Relaxed structures: CaMgAl

In CaMgAl, every Mg atom was replaced by Li or In. Each began in the structure of CaMgAl, and the atoms and the lattice relaxed within its symmetry.

CaMgAl (P-62m), relaxed in PBEsol (our DFT code):
{"group": "P-62m", "cell": {"a": 7.883, "c": 4.188}, "sites": [["Al", "1a", 0, 0, 0], ["Al", "2d", "1/3", "2/3", 0.5], ["Ca", "3f", 0, 0.4104, 0], ["Mg", "3g", 0, 0.7497, 0.5]]}

CaMgAl (P-62m), relaxed in LDA (VASP):
{"group": "P-62m", "cell": {"a": 7.79, "c": 4.138}, "sites": [["Al", "1a", 0, 0, 0], ["Al", "2d", "1/3", "2/3", 0.5], ["Ca", "3f", 0, 0.4105, 0], ["Mg", "3g", 0, 0.7493, 0.5]]}

CaLiAl (P-62m), unstable to distortion according to a learned potential, relaxed in PBEsol (our DFT code):
{"group": "P-62m", "cell": {"a": 7.992, "c": 4.006}, "sites": [["Al", "1a", 0, 0, 0], ["Al", "2d", "1/3", "2/3", 0.5], ["Ca", "3f", 0, 0.4049, 0], ["Li", "3g", 0, 0.7482, 0.5]]}

CaLiAl (P-62m), unstable to distortion according to a learned potential, relaxed in LDA (VASP):
{"group": "P-62m", "cell": {"a": 7.848, "c": 3.983}, "sites": [["Al", "1a", 0, 0, 0], ["Al", "2d", "1/3", "2/3", 0.5], ["Ca", "3f", 0, 0.4065, 0], ["Li", "3g", 0, 0.75, 0.5]]}

CaInAl (P-62m), relaxed in PBEsol (our DFT code):
{"group": "P-62m", "cell": {"a": 7.637, "c": 4.311}, "sites": [["Al", "1a", 0, 0, 0], ["Al", "2d", "1/3", "2/3", 0.5], ["Ca", "3f", 0, 0.406, 0], ["In", "3g", 0, 0.7417, 0.5]]}

CaInAl (P-62m), relaxed in LDA (VASP):
{"group": "P-62m", "cell": {"a": 7.547, "c": 4.252}, "sites": [["Al", "1a", 0, 0, 0], ["Al", "2d", "1/3", "2/3", 0.5], ["Ca", "3f", 0, 0.4053, 0], ["In", "3g", 0, 0.741, 0.5]]}

CaLiAl (P-62m), held on the lattice of CaMgAl, relaxed in r2SCAN (our DFT code):
{"group": "P-62m", "cell": {"a": 7.938, "c": 4.241}, "sites": [["Al", "1a", 0, 0, 0], ["Al", "2d", "1/3", "2/3", 0.5], ["Ca", "3f", 0, 0.4127, 0], ["Li", "3g", 0, 0.7561, 0.5]]}

CaLiAl (P-62m), held on the lattice of CaMgAl, relaxed in PBEsol (our DFT code):
{"group": "P-62m", "cell": {"a": 7.882, "c": 4.19}, "sites": [["Al", "1a", 0, 0, 0], ["Al", "2d", "1/3", "2/3", 0.5], ["Ca", "3f", 0, 0.4119, 0], ["Li", "3g", 0, 0.7549, 0.5]]}

CaLiAl (P-62m), held on the lattice of CaMgAl, relaxed in LDA (VASP):
{"group": "P-62m", "cell": {"a": 7.79, "c": 4.138}, "sites": [["Al", "1a", 0, 0, 0], ["Al", "2d", "1/3", "2/3", 0.5], ["Ca", "3f", 0, 0.4119, 0], ["Li", "3g", 0, 0.7551, 0.5]]}
